Relaxed structures: In5Ga2P7

In In5Ga2P7, one Ga atom in 6 (site 1 of 2) was replaced by Si or Sn. All runs used one cell of 42 atoms, in which the atoms and the lattice relaxed.

Si substituting for Ga (site 1 of 2) in In5Ga2P7 (R3m), 1 in 6, relaxed in r2SCAN:
42
Lattice="0 -7.1008 0.0011 -6.1523 -3.5504 0.0006 0 2.3707 -23.249" pbc="T T T"
P -4.102 -7.098 -22.497
P -2.051 -3.547 -22.477
P 0 0.004 -22.477
In -4.102 -7.099 -19.941
In -6.151 -3.546 -19.926
In -2.052 -3.546 -19.926
P -6.15 -5.915 -19.036
P -2.053 -5.915 -19.036
P -4.102 -2.361 -19.03
In -6.151 -5.915 -16.486
In -2.052 -5.915 -16.486
In -4.102 -2.362 -16.477
P -4.102 -4.733 -15.585
P -0.004 -4.73 -15.585
P -2.047 -1.18 -15.585
In -4.102 -4.74 -13.035
In -0.008 -4.726 -13.035
In -2.042 -1.176 -13.036
P -4.102 -7.111 -12.144
P -6.141 -3.541 -12.143
P -2.062 -3.541 -12.143
Ga -4.102 -7.08 -9.784
Ga -2.034 -3.558 -9.784
Ga -0.016 -0.007 -9.785
P -2.051 -5.916 -9.14
P -4.102 -2.366 -9.068
P 0 -2.366 -9.141
Ga -2.051 -5.918 -6.787
Si -4.102 -2.368 -6.788
Ga 0.001 -2.368 -6.788
P -6.06 -8.338 -6.145
P -4.102 -4.627 -6.145
P -2.143 -1.238 -6.146
In -6.126 -8.299 -3.576
In -4.102 -4.702 -3.575
In -2.077 -1.198 -3.577
P -4.102 -7.077 -2.684
P -2.031 -3.561 -2.684
P -0.02 -0.011 -2.684
In -4.102 -7.094 -0.13
In -2.044 -3.554 -0.13
In -0.007 -0.004 -0.131

Si substituting for Ga (site 1 of 2) in In5Ga2P7 (R3m), 1 in 6, relaxed in PBEsol (doubtful: it relaxed to a cell whose proportions differ from the given one's by over 8%):
42
Lattice="0.0001 -7.0725 0.0002 -6.1229 -3.5361 0.0001 -0.0001 2.3582 -23.1521" pbc="T T T"
P -4.082 -7.072 -22.404
P -2.041 -3.535 -22.382
P 0 0.001 -22.382
In -4.082 -7.073 -19.859
In -6.122 -3.535 -19.843
In -2.042 -3.535 -19.843
P -6.12 -5.894 -18.958
P -2.044 -5.894 -18.958
P -4.082 -2.353 -18.95
In -6.121 -5.894 -16.419
In -2.043 -5.894 -16.419
In -4.082 -2.355 -16.409
P -4.082 -4.716 -15.521
P -0.004 -4.713 -15.521
P -2.037 -1.177 -15.521
In -4.082 -4.725 -12.984
In -0.009 -4.71 -12.984
In -2.032 -1.173 -12.984
P -4.082 -7.085 -12.096
P -6.111 -3.529 -12.096
P -2.053 -3.529 -12.096
Ga -4.082 -7.057 -9.743
Ga -2.027 -3.545 -9.743
Ga -0.014 -0.009 -9.743
P -2.041 -5.894 -9.108
P 0 -2.358 -9.108
P -4.082 -2.358 -9.037
Ga -2.041 -5.894 -6.761
Si -4.082 -2.358 -6.759
Ga 0 -2.358 -6.761
P -6.036 -8.301 -6.119
P -4.082 -4.616 -6.119
P -2.127 -1.229 -6.119
In -6.095 -8.266 -3.559
In -4.082 -4.683 -3.559
In -2.069 -1.193 -3.559
P -4.082 -7.047 -2.671
P -2.02 -3.547 -2.672
P -0.021 -0.011 -2.672
In -4.082 -7.065 -0.128
In -2.034 -3.54 -0.129
In -0.007 -0.004 -0.129

Sn substituting for Ga (site 1 of 2) in In5Ga2P7 (R3m), 1 in 6, spin-polarized, relaxed in r2SCAN:
42
Lattice="0 -7.1305 0.0006 -6.1757 -3.5652 0.0003 0 2.3789 -23.3862" pbc="T T T"
P -4.117 -7.128 -22.576
P -2.059 -3.563 -22.6
P 0 0.002 -22.6
In -4.117 -7.129 -20.027
In -2.059 -3.563 -20.045
In 0 0.002 -20.045
P -2.056 -5.939 -19.151
P -4.117 -2.378 -19.151
P -0.003 -2.373 -19.151
In -2.057 -5.94 -16.599
In -4.117 -2.377 -16.599
In -0.002 -2.374 -16.599
P -6.175 -8.317 -15.71
P -4.117 -4.753 -15.71
P -2.06 -1.186 -15.71
In -4.117 -4.753 -13.159
In 0 -4.752 -13.159
In -2.059 -1.187 -13.159
P -4.117 -7.13 -12.275
P -2.059 -3.564 -12.276
P 0 0.001 -12.276
Ga -4.117 -7.114 -9.915
Ga -2.045 -3.572 -9.915
Ga -0.013 -0.007 -9.915
P -4.117 -2.376 -9.261
P -2.059 -5.942 -9.226
P 0 -2.377 -9.226
Ga -2.059 -5.942 -6.866
Ga 0 -2.377 -6.867
Sn -4.117 -2.376 -6.692
P -4.117 -4.974 -6.092
P -0.192 -4.643 -6.092
P -1.867 -1.078 -6.092
In -4.117 -4.786 -3.532
In -0.028 -4.737 -3.532
In -2.03 -1.171 -3.532
P -4.117 -7.155 -2.647
P -6.154 -3.552 -2.647
P -2.081 -3.552 -2.647
In -4.117 -7.139 -0.092
In -6.168 -3.561 -0.092
In -2.066 -3.561 -0.092

Sn substituting for Ga (site 1 of 2) in In5Ga2P7 (R3m), 1 in 6, spin-polarized, relaxed in PBEsol (doubtful: it relaxed to a cell whose proportions differ from the given one's by over 8%):
42
Lattice="0 -7.0982 0.001 -6.148 -3.5491 0.0005 0 2.3695 -23.285" pbc="T T T"
P -4.099 -7.095 -22.477
P -2.049 -3.546 -22.501
P 0 0.003 -22.502
In -2.049 -3.546 -19.958
In 0 0.003 -19.959
In -4.099 -7.095 -19.939
P -2.046 -5.91 -19.067
P -4.099 -2.367 -19.068
P -0.003 -2.361 -19.068
In -2.048 -5.912 -16.527
In -4.099 -2.366 -16.528
In -0.002 -2.363 -16.528
P -6.147 -8.278 -15.642
P -4.099 -4.731 -15.642
P -2.051 -1.18 -15.643
In -4.099 -4.73 -13.104
In 0 -4.73 -13.104
In -2.05 -1.181 -13.105
P -4.099 -7.096 -12.223
P -2.049 -3.547 -12.225
P 0 0.002 -12.225
Ga -4.099 -7.082 -9.868
Ga -2.036 -3.556 -9.868
Ga -0.013 -0.007 -9.869
P -2.049 -5.915 -9.188
P -4.099 -2.366 -9.23
P 0 -2.366 -9.189
Ga -2.049 -5.914 -6.835
Ga 0 -2.365 -6.835
Sn -4.099 -2.365 -6.667
P -4.099 -4.942 -6.063
P -0.183 -4.626 -6.062
P -1.867 -1.077 -6.063
In -4.099 -4.761 -3.515
In -0.026 -4.716 -3.514
In -2.023 -1.167 -3.515
P -4.099 -7.121 -2.634
P -6.127 -3.536 -2.634
P -2.07 -3.536 -2.634
In -4.099 -7.107 -0.091
In -6.14 -3.545 -0.091
In -2.057 -3.545 -0.091
